Relaxed structures: MgB2

In MgB2, every Mg atom was replaced by Al or Mn. Each began in the structure of MgB2, and the atoms and the lattice relaxed within its symmetry.

AlB2 (P6/mmm), relaxed in vdW-DF3-opt2 (Quantum ESPRESSO):
{"group": "P6/mmm", "cell": {"a": 3.006, "c": 3.276}, "sites": [["Al", "1a", 0, 0, 0], ["B", "2d", "1/3", "2/3", 0.5]]}

AlB2 (P6/mmm), held on the lattice of MgB2, relaxed in PBEsol (Quantum ESPRESSO):
{"group": "P6/mmm", "cell": {"a": 3.062, "c": 3.506}, "sites": [["Al", "1a", 0, 0, 0], ["B", "2d", "1/3", "2/3", 0.5]]}

AlB2 (P6/mmm), held on the lattice of MgB2, relaxed in r2SCAN (VASP):
{"group": "P6/mmm", "cell": {"a": 3.065, "c": 3.512}, "sites": [["Al", "1a", 0, 0, 0], ["B", "2d", "1/3", "2/3", 0.5]]}

AlB2 (P6/mmm), held on the lattice of MgB2, relaxed in HSE06 (VASP):
{"group": "P6/mmm", "cell": {"a": 3.07, "c": 3.497}, "sites": [["Al", "1a", 0, 0, 0], ["B", "2d", "1/3", "2/3", 0.5]]}

AlB2 (P6/mmm), held on the lattice of MgB2, relaxed in LDA (SIESTA):
{"group": "P6/mmm", "cell": {"a": 3.056, "c": 3.47}, "sites": [["Al", "1a", 0, 0, 0], ["B", "2d", "1/3", "2/3", 0.5]]}
